Relaxed structures: W2SeTe3

A uniaxial stress strained a sheet of W2SeTe3 in its plane, at right angles to a shortest lattice vector. Positive strain is tensile. The atoms and the rest of the lattice relaxed, so that the only stress is the imposed one.

A sheet of W2SeTe3, relaxed in PBE (GPAW):
6
Lattice="6.0379 0 0 0 3.4894 0 0 0 16.719" pbc="T T F"
Te 4.922 1.745 6.51
Se 1.892 0 6.727
W 3.871 0 8.337
W 0.928 1.745 8.341
Te 4.921 1.745 10.15
Te 1.89 0 10.214

A sheet of W2SeTe3, relaxed in LDA (VASP):
6
Lattice="5.9174 0 0 0 3.4208 0 0 0 16.719" pbc="T T F"
Te 4.823 1.71 6.515
Se 1.855 0 6.735
W 3.795 0 8.337
W 0.908 1.71 8.338
Te 4.823 1.71 10.146
Te 1.853 0 10.206

A sheet of W2SeTe3, relaxed in rev-vdW-DF2 (CP2K):
6
Lattice="6.072 0 0 0 3.5115 0 0 0 16.719" pbc="T T F"
Te 4.949 1.756 6.494
Se 1.903 0 6.726
W 3.888 0 8.334
W 0.939 1.756 8.339
Te 1.902 0 10.23
Te 4.948 1.756 10.156

A sheet of W2SeTe3, +0.75% uniaxial strain in its plane, at right angles to a shortest lattice vector, relaxed in PBE (GPAW):
6
Lattice="6.0833 0 0 0 3.485 0 0 0 16.719" pbc="T T F"
Te 4.96 1.743 6.516
Se 1.908 0 6.73
W 3.896 0 8.337
W 0.934 1.743 8.341
Te 4.959 1.743 10.144
Te 1.906 0 10.21

A sheet of W2SeTe3, +1.5% uniaxial strain in its plane, at right angles to a shortest lattice vector, relaxed in PBE (GPAW):
6
Lattice="6.1285 0 0 0 3.4809 0 0 0 16.719" pbc="T T F"
Te 4.998 1.74 6.521
Se 1.923 0 6.733
W 3.921 0 8.337
W 0.94 1.74 8.341
Te 4.997 1.74 10.139
Te 1.921 0 10.207

A sheet of W2SeTe3, +3% uniaxial strain in its plane, at right angles to a shortest lattice vector, relaxed in PBE (GPAW):
6
Lattice="6.2191 0 0 0 3.4732 0 0 0 16.719" pbc="T T F"
Te 5.075 1.737 6.531
Se 1.954 0 6.74
W 3.971 0 8.337
W 0.952 1.737 8.341
Te 5.074 1.737 10.128
Te 1.952 0 10.2

A sheet of W2SeTe3, +3% uniaxial strain in its plane, at right angles to a shortest lattice vector, relaxed in LDA (VASP):
6
Lattice="6.095 0 0 0 3.4061 0 0 0 16.719" pbc="T T F"
Te 4.973 1.703 6.538
Se 1.915 0 6.749
W 3.891 0 8.337
W 0.932 1.703 8.339
Te 4.973 1.703 10.123
Te 1.913 0 10.193

A sheet of W2SeTe3, +3% uniaxial strain in its plane, at right angles to a shortest lattice vector, relaxed in r2SCAN (VASP):
6
Lattice="6.2346 0 0 0 3.4795 0 0 0 16.719" pbc="T T F"
Te 5.087 1.74 6.546
Se 1.958 0 6.759
W 3.978 0 8.336
W 0.958 1.74 8.343
Te 5.086 1.74 10.108
Te 1.956 0 10.186

A sheet of W2SeTe3, +3% uniaxial strain in its plane, at right angles to a shortest lattice vector, relaxed in rev-vdW-DF2 (CP2K):
6
Lattice="6.2542 0 0 0 3.4933 0 0 0 16.719" pbc="T T F"
Te 5.103 1.747 6.515
Se 1.965 0 6.737
W 3.986 0 8.334
W 0.964 1.747 8.34
Te 5.102 1.747 10.134
Te 1.964 0 10.218

A sheet of W2SeTe3, +3% uniaxial strain in its plane, at right angles to a shortest lattice vector, other dimensions held, relaxed in PBE (GPAW):
6
Lattice="6.2191 0 0 0 3.4894 0 0 0 16.719" pbc="T T F"
Te 5.074 1.745 6.534
Se 1.953 0 6.743
W 3.972 0 8.337
W 0.953 1.745 8.342
Te 5.073 1.745 10.125
Te 1.951 0 10.197
